Relaxed structures: LaAuZn2Ge

In LaAuZn2Ge, every Ge atom was replaced by Si, Ga or Sn. Each began in the structure of LaAuZn2Ge, and the atoms and the lattice relaxed within its symmetry.

LaAuZn2Ge (Imm2), relaxed in PBEsol:
{"group": "Imm2", "cell": {"a": 4.245, "b": 4.292, "c": 10.63}, "sites": [["Au", "2b", 0, 0.5, 0.7465], ["Ge", "2a", 0, 0, 0.6093], ["La", "2a", 0, 0, 0.9994], ["Zn", "2a", 0, 0, 0.3802], ["Zn", "2b", 0, 0.5, 0.2514]]}

LaAuZn2Ga (Imm2), relaxed in PBEsol:
{"group": "Imm2", "cell": {"a": 4.37, "b": 4.378, "c": 10.224}, "sites": [["Au", "2b", 0, 0.5, 0.7465], ["Ga", "2a", 0, 0, 0.6151], ["La", "2a", 0, 0, 0.9988], ["Zn", "2a", 0, 0, 0.378], ["Zn", "2b", 0, 0.5, 0.2484]]}

LaAuZn2Sn (Imm2), relaxed in PBEsol:
{"group": "Imm2", "cell": {"a": 4.422, "b": 4.423, "c": 10.839}, "sites": [["Au", "2b", 0, 0.5, 0.7434], ["La", "2a", 0, 0, 0.009], ["Sn", "2a", 0, 0, 0.3901], ["Zn", "2a", 0, 0, 0.6287], ["Zn", "2b", 0, 0.5, 0.242]]}

LaAuZn2Si (Imm2), held on the lattice of LaAuZn2Ge, relaxed in r2SCAN:
{"group": "Imm2", "cell": {"a": 4.286, "b": 4.343, "c": 10.704}, "sites": [["Au", "2b", 0, 0.5, 0.741], ["La", "2a", 0, 0, 0.9985], ["Si", "2a", 0, 0, 0.6143], ["Zn", "2a", 0, 0, 0.3838], ["Zn", "2b", 0, 0.5, 0.2492]]}

LaAuZn2Si (Imm2), held on the lattice of LaAuZn2Ge, relaxed in PBEsol:
{"group": "Imm2", "cell": {"a": 4.244, "b": 4.292, "c": 10.631}, "sites": [["Au", "2b", 0, 0.5, 0.7409], ["La", "2a", 0, 0, 0.9994], ["Si", "2a", 0, 0, 0.6134], ["Zn", "2a", 0, 0, 0.3842], ["Zn", "2b", 0, 0.5, 0.2489]]}
